Relaxed structures: Au5Ag6Cu

One point defect at a time was put into Au5Ag6Cu: Ag vacancy (next to 4 Ag, 6 Au and 2 Cu); Au vacancy (site 2 of 3); Au vacancy (site 3 of 3). The perfect cell has 36 atoms. Its lattice was held, and the atoms relaxed.

Au5Ag6Cu (Immm), relaxed in PBEsol:
{"group": "Immm", "cell": {"a": 3.967, "b": 8.222, "c": 12.046}, "sites": [["Ag", "4h", 0, 0.2536, 0.5], ["Ag", "8l", 0, 0.2476, 0.1654], ["Au", "2d", 0, 0.5, 0], ["Au", "4i", 0, 0, 0.3318], ["Au", "4j", 0, 0.5, 0.3406], ["Cu", "2a", 0, 0, 0]]}

Au5Ag6Cu (Immm), relaxed in r2SCAN+SOC:
{"group": "Immm", "cell": {"a": 3.992, "b": 8.35, "c": 12.114}, "sites": [["Ag", "4h", 0, 0.2531, 0.5], ["Ag", "8l", 0, 0.2476, 0.1654], ["Au", "2d", 0, 0.5, 0], ["Au", "4i", 0, 0, 0.3313], ["Au", "4j", 0, 0.5, 0.3416], ["Cu", "2a", 0, 0, 0]]}

A neutral Ag vacancy (next to 4 Ag, 6 Au and 2 Cu) in Au5Ag6Cu (Immm), 36-atom cell, relaxed in r2SCAN:
{"group": "Imm2", "cell": {"a": 12.037, "b": 12.155, "c": 8.329}, "sites": [["Ag", "2b", 0, 0.5, 0.7503], ["Ag", "4c", 0.1645, 0, 0.2471], ["Ag", "4c", 0.1659, 0, 0.7513], ["Ag", "4d", 0, 0.1661, 0.7507], ["Ag", "4d", 0, 0.1688, 0.2489], ["Ag", "8e", 0.1612, 0.3428, 0.2536], ["Ag", "8e", 0.1683, 0.3338, 0.7473], ["Au", "2a", 0, 0, 0.4988], ["Au", "4c", 0.1655, 0.5, 0.0003], ["Au", "4d", 0, 0.3332, 0.0004], ["Au", "4d", 0, 0.3503, 0.4971], ["Au", "8e", 0.1661, 0.1587, 0.9991], ["Au", "8e", 0.1669, 0.1707, 0.4995], ["Cu", "2a", 0, 0, 0.9999], ["Cu", "4c", 0.1687, 0.5, 0.504]]}

A neutral Ag vacancy (next to 4 Ag, 6 Au and 2 Cu) in Au5Ag6Cu (Immm), 36-atom cell, relaxed in PBEsol:
{"group": "Imm2", "cell": {"a": 11.901, "b": 12.046, "c": 8.222}, "sites": [["Ag", "2b", 0, 0.5, 0.7489], ["Ag", "4c", 0.1646, 0, 0.2461], ["Ag", "4c", 0.1658, 0, 0.7528], ["Ag", "4d", 0, 0.1663, 0.7509], ["Ag", "4d", 0, 0.1687, 0.2487], ["Ag", "8e", 0.1619, 0.342, 0.2534], ["Ag", "8e", 0.1681, 0.3339, 0.7473], ["Au", "2a", 0, 0, 0.499], ["Au", "4c", 0.1658, 0.5, 0.0004], ["Au", "4d", 0, 0.3341, 0.0006], ["Au", "4d", 0, 0.348, 0.4971], ["Au", "8e", 0.1661, 0.1604, 0.9993], ["Au", "8e", 0.1667, 0.1698, 0.4996], ["Cu", "2a", 0, 0, 0], ["Cu", "4c", 0.1685, 0.5, 0.5035]]}

A neutral Au vacancy (site 2 of 3) in Au5Ag6Cu (Immm), 36-atom cell, relaxed in r2SCAN:
{"group": "Imm2", "cell": {"a": 8.329, "b": 12.037, "c": 12.155}, "sites": [["Ag", "4c", 0.2411, 0, 0.1667], ["Ag", "4c", 0.2475, 0, 0.8347], ["Ag", "4c", 0.2484, 0, 0.4993], ["Ag", "8e", 0.2461, 0.1634, 0.334], ["Ag", "8e", 0.2483, 0.1676, 0], ["Ag", "8e", 0.2484, 0.3326, 0.1653], ["Au", "2a", 0, 0, 0.6679], ["Au", "2b", 0, 0.5, 0.1584], ["Au", "2b", 0, 0.5, 0.4996], ["Au", "2b", 0, 0.5, 0.8438], ["Au", "4d", 0, 0.1649, 0.4986], ["Au", "4d", 0, 0.166, 0.1579], ["Au", "4d", 0, 0.1673, 0.8426], ["Au", "4d", 0, 0.3312, 0.3308], ["Au", "4d", 0, 0.3362, 0.6712], ["Cu", "2a", 0, 0, 0.0023], ["Cu", "4d", 0, 0.3357, 0.9977]]}

A neutral Au vacancy (site 2 of 3) in Au5Ag6Cu (Immm), 36-atom cell, relaxed in PBEsol:
{"group": "Imm2", "cell": {"a": 8.222, "b": 11.901, "c": 12.046}, "sites": [["Ag", "4c", 0.2421, 0, 0.1665], ["Ag", "4c", 0.2473, 0, 0.8348], ["Ag", "4c", 0.2499, 0, 0.4994], ["Ag", "8e", 0.2465, 0.1635, 0.334], ["Ag", "8e", 0.2471, 0.1677, 0], ["Ag", "8e", 0.2483, 0.3327, 0.1654], ["Au", "2a", 0, 0, 0.6676], ["Au", "2b", 0, 0.5, 0.1602], ["Au", "2b", 0, 0.5, 0.4996], ["Au", "2b", 0, 0.5, 0.842], ["Au", "4d", 0, 0.1646, 0.4986], ["Au", "4d", 0, 0.1658, 0.1596], ["Au", "4d", 0, 0.1675, 0.8409], ["Au", "4d", 0, 0.3315, 0.3317], ["Au", "4d", 0, 0.3357, 0.67], ["Cu", "2a", 0, 0, 0.0017], ["Cu", "4d", 0, 0.3355, 0.9981]]}

A neutral Au vacancy (site 3 of 3) in Au5Ag6Cu (Immm), 36-atom cell, relaxed in r2SCAN:
{"group": "Imm2", "cell": {"a": 8.329, "b": 12.037, "c": 12.155}, "sites": [["Ag", "4c", 0.2341, 0, 0.0048], ["Ag", "4c", 0.2469, 0.5, 0.1647], ["Ag", "4c", 0.2477, 0, 0.3334], ["Ag", "8e", 0.2401, 0.1639, 0.1651], ["Ag", "8e", 0.2479, 0.3324, 0.9998], ["Ag", "8e", 0.2483, 0.1665, 0.8352], ["Au", "2a", 0, 0, 0.4992], ["Au", "2a", 0, 0, 0.8425], ["Au", "2b", 0, 0.5, 0.3315], ["Au", "2b", 0, 0.5, 0.6691], ["Au", "4d", 0, 0.1664, 0.3313], ["Au", "4d", 0, 0.1672, 0.6689], ["Au", "4d", 0, 0.3316, 0.1582], ["Au", "4d", 0, 0.3361, 0.8398], ["Au", "4d", 0, 0.3371, 0.5026], ["Cu", "2b", 0, 0.5, 0.0007], ["Cu", "4d", 0, 0.1714, 0.9951]]}

A neutral Au vacancy (site 3 of 3) in Au5Ag6Cu (Immm), 36-atom cell, relaxed in PBEsol:
{"group": "Imm2", "cell": {"a": 8.222, "b": 11.901, "c": 12.046}, "sites": [["Ag", "4c", 0.2344, 0, 0.0039], ["Ag", "4c", 0.2472, 0.5, 0.1649], ["Ag", "4c", 0.2482, 0, 0.3338], ["Ag", "8e", 0.2402, 0.1635, 0.1653], ["Ag", "8e", 0.2469, 0.3323, 0], ["Ag", "8e", 0.2482, 0.1667, 0.8349], ["Au", "2a", 0, 0, 0.4997], ["Au", "2a", 0, 0, 0.8402], ["Au", "2b", 0, 0.5, 0.3322], ["Au", "2b", 0, 0.5, 0.6684], ["Au", "4d", 0, 0.1662, 0.3322], ["Au", "4d", 0, 0.1676, 0.6681], ["Au", "4d", 0, 0.3319, 0.1598], ["Au", "4d", 0, 0.3358, 0.8385], ["Au", "4d", 0, 0.3368, 0.5022], ["Cu", "2b", 0, 0.5, 0.0008], ["Cu", "4d", 0, 0.1707, 0.9958]]}

A neutral Au vacancy (site 3 of 3) in Au5Ag6Cu (Immm), 36-atom cell, relaxed in r2SCAN+SOC:
{"group": "Imm2", "cell": {"a": 8.35, "b": 11.975, "c": 12.114}, "sites": [["Ag", "4c", 0.2343, 0, 0.0044], ["Ag", "4c", 0.2469, 0.5, 0.1648], ["Ag", "4c", 0.2473, 0, 0.3334], ["Ag", "8e", 0.2399, 0.1638, 0.1654], ["Ag", "8e", 0.2474, 0.3323, 0.9998], ["Ag", "8e", 0.2482, 0.1665, 0.835], ["Au", "2a", 0, 0, 0.4993], ["Au", "2a", 0, 0, 0.8419], ["Au", "2b", 0, 0.5, 0.3317], ["Au", "2b", 0, 0.5, 0.6689], ["Au", "4d", 0, 0.1669, 0.3321], ["Au", "4d", 0, 0.1672, 0.6686], ["Au", "4d", 0, 0.3315, 0.1587], ["Au", "4d", 0, 0.3362, 0.8391], ["Au", "4d", 0, 0.3372, 0.5027], ["Cu", "2b", 0, 0.5, 0.0008], ["Cu", "4d", 0, 0.1716, 0.9948]]}
